Relaxed structures: In2AlAs2Sb

In In2AlAs2Sb, every Sb atom was replaced by N or Bi. Each began in the structure of In2AlAs2Sb, and the atoms and the lattice relaxed within its symmetry.

In2AlAs2Sb (Imm2), relaxed in r2SCAN (our DFT code):
{"group": "Imm2", "cell": {"a": 4.312, "b": 4.342, "c": 18.363}, "sites": [["Al", "2b", 0, 0.5, 0.0912], ["As", "2a", 0, 0, 0.3296], ["As", "2a", 0, 0, 0.6625], ["In", "2b", 0, 0.5, 0.4122], ["In", "2b", 0, 0.5, 0.7462], ["Sb", "2a", 0, 0, 0.0083]]}

In2AlAs2Sb (Imm2), relaxed in BEEF-vdW (VASP):
{"group": "Imm2", "cell": {"a": 4.381, "b": 4.418, "c": 18.703}, "sites": [["Al", "2b", 0, 0.5, 0.0911], ["As", "2a", 0, 0, 0.3297], ["As", "2a", 0, 0, 0.6619], ["In", "2b", 0, 0.5, 0.4126], ["In", "2b", 0, 0.5, 0.7459], ["Sb", "2a", 0, 0, 0.0089]]}

In2AlAs2Sb (Imm2), relaxed in rVV10 (VASP):
{"group": "Imm2", "cell": {"a": 4.386, "b": 4.422, "c": 18.679}, "sites": [["Al", "2b", 0, 0.5, 0.091], ["As", "2a", 0, 0, 0.3298], ["As", "2a", 0, 0, 0.6621], ["In", "2b", 0, 0.5, 0.4125], ["In", "2b", 0, 0.5, 0.746], ["Sb", "2a", 0, 0, 0.0086]]}

In2AlAs2N (Imm2), relaxed in r2SCAN (our DFT code):
{"group": "Imm2", "cell": {"a": 3.829, "b": 4.045, "c": 16.423}, "sites": [["Al", "2b", 0, 0.5, 0.4412], ["As", "2a", 0, 0, 0.3591], ["As", "2a", 0, 0, 0.6571], ["In", "2b", 0, 0.5, 0.052], ["In", "2b", 0, 0.5, 0.7544], ["N", "2a", 0, 0, 0.9863]]}

In2AlAs2N (Imm2), relaxed in BEEF-vdW (VASP):
{"group": "Imm2", "cell": {"a": 3.86, "b": 4.109, "c": 16.814}, "sites": [["Al", "2a", 0, 0, 0.4408], ["As", "2b", 0, 0.5, 0.3597], ["As", "2b", 0, 0.5, 0.6577], ["In", "2a", 0, 0, 0.052], ["In", "2a", 0, 0, 0.7545], ["N", "2b", 0, 0.5, 0.9853]]}

In2AlAs2N (Imm2), relaxed in rVV10 (VASP):
{"group": "Imm2", "cell": {"a": 3.85, "b": 4.12, "c": 16.92}, "sites": [["Al", "2b", 0, 0.5, 0.4407], ["As", "2a", 0, 0, 0.3597], ["As", "2a", 0, 0, 0.6581], ["In", "2b", 0, 0.5, 0.0519], ["In", "2b", 0, 0.5, 0.7543], ["N", "2a", 0, 0, 0.9854]]}

In2AlAs2N (Imm2), relaxed in LDA (SIESTA):
{"group": "Imm2", "cell": {"a": 3.81, "b": 4.035, "c": 16.24}, "sites": [["Al", "2b", 0, 0.5, 0.4419], ["As", "2a", 0, 0, 0.3595], ["As", "2a", 0, 0, 0.6572], ["In", "2b", 0, 0.5, 0.0514], ["In", "2b", 0, 0.5, 0.7545], ["N", "2a", 0, 0, 0.9854]]}

In2AlAs2Bi (Imm2), relaxed in PBEsol (our DFT code):
{"group": "Imm2", "cell": {"a": 4.333, "b": 4.38, "c": 18.494}, "sites": [["Al", "2a", 0, 0, 0.0944], ["As", "2b", 0, 0.5, 0.3281], ["As", "2b", 0, 0.5, 0.6645], ["Bi", "2b", 0, 0.5, 0.0081], ["In", "2a", 0, 0, 0.4087], ["In", "2a", 0, 0, 0.7462]]}

In2AlAs2Bi (Imm2), relaxed in BEEF-vdW (VASP):
{"group": "Imm2", "cell": {"a": 4.418, "b": 4.476, "c": 18.977}, "sites": [["Al", "2a", 0, 0, 0.0944], ["As", "2b", 0, 0.5, 0.328], ["As", "2b", 0, 0.5, 0.6638], ["Bi", "2b", 0, 0.5, 0.009], ["In", "2a", 0, 0, 0.4089], ["In", "2a", 0, 0, 0.7458]]}

In2AlAs2Bi (Imm2), relaxed in rVV10 (VASP):
{"group": "Imm2", "cell": {"a": 4.42, "b": 4.48, "c": 18.947}, "sites": [["Al", "2a", 0, 0, 0.0945], ["As", "2b", 0, 0.5, 0.3281], ["As", "2b", 0, 0.5, 0.6641], ["Bi", "2b", 0, 0.5, 0.0086], ["In", "2a", 0, 0, 0.4088], ["In", "2a", 0, 0, 0.7459]]}

In2AlAs2Bi (Imm2), relaxed in LDA (SIESTA):
{"group": "Imm2", "cell": {"a": 4.317, "b": 4.359, "c": 18.407}, "sites": [["Al", "2a", 0, 0, 0.0941], ["As", "2b", 0, 0.5, 0.3282], ["As", "2b", 0, 0.5, 0.6644], ["Bi", "2b", 0, 0.5, 0.0079], ["In", "2a", 0, 0, 0.4091], ["In", "2a", 0, 0, 0.7463]]}

In2AlAs2Bi (Imm2), held on the lattice of In2AlAs2Sb, relaxed in r2SCAN (our DFT code):
{"group": "Imm2", "cell": {"a": 4.312, "b": 4.342, "c": 18.363}, "sites": [["Al", "2b", 0, 0.5, 0.0945], ["As", "2a", 0, 0, 0.328], ["As", "2a", 0, 0, 0.664], ["Bi", "2a", 0, 0, 0.0083], ["In", "2b", 0, 0.5, 0.409], ["In", "2b", 0, 0.5, 0.7462]]}

In2AlAs2Bi (Imm2), held on the lattice of In2AlAs2Sb, relaxed in PBEsol (our DFT code):
{"group": "Imm2", "cell": {"a": 4.3, "b": 4.331, "c": 18.276}, "sites": [["Al", "2b", 0, 0.5, 0.0946], ["As", "2a", 0, 0, 0.328], ["As", "2a", 0, 0, 0.6642], ["Bi", "2a", 0, 0, 0.0082], ["In", "2b", 0, 0.5, 0.4088], ["In", "2b", 0, 0.5, 0.7462]]}

In2AlAs2Bi (Imm2), held on the lattice of In2AlAs2Sb, relaxed in BEEF-vdW (VASP):
{"group": "Imm2", "cell": {"a": 4.381, "b": 4.418, "c": 18.703}, "sites": [["Al", "2a", 0, 0, 0.0946], ["As", "2b", 0, 0.5, 0.3279], ["As", "2b", 0, 0.5, 0.6636], ["Bi", "2b", 0, 0.5, 0.0089], ["In", "2a", 0, 0, 0.409], ["In", "2a", 0, 0, 0.7459]]}

In2AlAs2Bi (Imm2), held on the lattice of In2AlAs2Sb, relaxed in rVV10 (VASP):
{"group": "Imm2", "cell": {"a": 4.386, "b": 4.423, "c": 18.68}, "sites": [["Al", "2a", 0, 0, 0.0947], ["As", "2b", 0, 0.5, 0.328], ["As", "2b", 0, 0.5, 0.6638], ["Bi", "2b", 0, 0.5, 0.0085], ["In", "2a", 0, 0, 0.4089], ["In", "2a", 0, 0, 0.7461]]}

In2AlAs2Bi (Imm2), held on the lattice of In2AlAs2Sb, relaxed in LDA (SIESTA):
{"group": "Imm2", "cell": {"a": 4.284, "b": 4.31, "c": 18.188}, "sites": [["Al", "2b", 0, 0.5, 0.0944], ["As", "2a", 0, 0, 0.3281], ["As", "2a", 0, 0, 0.6642], ["Bi", "2a", 0, 0, 0.008], ["In", "2b", 0, 0.5, 0.4091], ["In", "2b", 0, 0.5, 0.7463]]}
